Computed properties of MoCoRhAl3 (P4/mmm)

This crystal was derived from RuRh2Al3 (P4/mmm) by replacing Ru by Mo, then making a 1 + 1 superlattice of Rh and Co (110) planes (on the ordered crystal's own axes).

We optimised the atoms and lattice with plane-wave r2SCAN in VASP, keeping the symmetry. We then ran LDA (VASP) on the result. For comparison we relaxed it with PBEsol (Quantum ESPRESSO) and the machine-learned potential SevenNet-l3i5.

Computing times, on virtual CPUs of a shared AMD EPYC server
Method | k-points | One run
r2SCAN (VASP) | 8×8×4 | not given
r2SCAN (GPAW) | 8×8×4 | 4.4 min on 8 CPUs
PBEsol (Quantum ESPRESSO) | 8×8×4 | not given
LDA (VASP) | 8×8×4 | not given
MGGAC (VASP) | 8×8×4 | not given
SevenNet-l3i5 | n/a | under 1 s on 1 CPU
One run is the wall time to compute the 12-atom cell from scratch, at fixed geometry with those k-points, plus any analysis of its bands, orbitals and charges, which differs between methods.

The properties listed below are for a state with no moment on Co. The density of states is a broadened average over interpolated bands, and can be 20% or more from the value at the Fermi level itself.

data_MoCoRhAl3
_symmetry_space_group_name_H-M 'P4/mmm'
_symmetry_Int_Tables_number 123
_cell_length_a 4.071
_cell_length_b 4.071
_cell_length_c 9.581
_cell_angle_alpha 90
_cell_angle_beta 90
_cell_angle_gamma 90
loop_
_atom_site_label
_atom_site_fract_x
_atom_site_fract_y
_atom_site_fract_z
Al1 0 0.5 0.5
Al2 0 0.5 0.1944
Mo1 0 0 0
Mo2 0.5 0.5 0
Co1 0 0 0.3458
Rh1 0.5 0.5 0.3443

Property | Method and value
Formation energy (eV/atom) | r2SCAN gives −0.570, PBEsol gives −0.535, SevenNet-l3i5 gives −0.572
Volume per atom (Å³) | r2SCAN gives 13.23, PBEsol gives 13.13, SevenNet-l3i5 gives 13.58
Bulk modulus (GPa) | SevenNet-l3i5 gives 187
Density of states within 0.4 eV of E_F (states/eV per atom) | r2SCAN gives 0.62, PBEsol gives 0.67, LDA gives 0.67

It has no band gap in r2SCAN, and the states at the Fermi level are mainly Mo d and Co d.

At 0 K, SevenNet-l3i5 finds no imaginary vibration in a supercell of 48 atoms.